Relaxed structures: Hf2Nb2CrN5

Biaxial strain was applied to Hf2Nb2CrN5 in the (0001) plane. Positive strain is tensile. The atoms and the rest of the lattice relaxed, so that the only stress is the imposed one.

Hf2Nb2CrN5 (R3m), -1.5% biaxial strain in the (0001) plane, spin-polarized, relaxed in PBEsol (VASP):
{"group": "R3m", "cell": {"a": 3.064, "c": 37.818}, "sites": [["Cr", "3a", 0, 0, 0.5005], ["Hf", "3a", 0, 0, 0.1038], ["Hf", "3a", 0, 0, 0.2984], ["N", "3a", 0, 0, 0.1951], ["N", "3a", 0, 0, 0.4033], ["N", "3a", 0, 0, 0.5974], ["N", "3a", 0, 0, 0.8045], ["N", "3a", 0, 0, 0.9991], ["Nb", "3a", 0, 0, 0.7013], ["Nb", "3a", 0, 0, 0.8966]]}

Hf2Nb2CrN5 (R3m), -3% biaxial strain in the (0001) plane, spin-polarized, relaxed in PBEsol (VASP):
{"group": "R3m", "cell": {"a": 3.017, "c": 38.379}, "sites": [["Cr", "3a", 0, 0, 0.5002], ["Hf", "3a", 0, 0, 0.1039], ["Hf", "3a", 0, 0, 0.2984], ["N", "3a", 0, 0, 0.1951], ["N", "3a", 0, 0, 0.4032], ["N", "3a", 0, 0, 0.5975], ["N", "3a", 0, 0, 0.8048], ["N", "3a", 0, 0, 0.9991], ["Nb", "3a", 0, 0, 0.7012], ["Nb", "3a", 0, 0, 0.8966]]}

Hf2Nb2CrN5 (R3m), -4.5% biaxial strain in the (0001) plane, spin-polarized, relaxed in PBEsol (VASP):
{"group": "R3m", "cell": {"a": 2.971, "c": 38.971}, "sites": [["Cr", "3a", 0, 0, 0.5001], ["Hf", "3a", 0, 0, 0.7015], ["Hf", "3a", 0, 0, 0.8961], ["N", "3a", 0, 0, 0.0008], ["N", "3a", 0, 0, 0.195], ["N", "3a", 0, 0, 0.4024], ["N", "3a", 0, 0, 0.5969], ["N", "3a", 0, 0, 0.8049], ["Nb", "3a", 0, 0, 0.1034], ["Nb", "3a", 0, 0, 0.2989]]}

Hf2Nb2CrN5 (R3m), -4.5% biaxial strain in the (0001) plane, other dimensions held, spin-polarized, relaxed in PBEsol (VASP):
{"group": "R3m", "cell": {"a": 2.971, "c": 37.264}, "sites": [["Cr", "3a", 0, 0, 0.4998], ["Hf", "3a", 0, 0, 0.7017], ["Hf", "3a", 0, 0, 0.8957], ["N", "3a", 0, 0, 0.0006], ["N", "3a", 0, 0, 0.1946], ["N", "3a", 0, 0, 0.403], ["N", "3a", 0, 0, 0.5967], ["N", "3a", 0, 0, 0.8053], ["Nb", "3a", 0, 0, 0.1039], ["Nb", "3a", 0, 0, 0.2988]]}
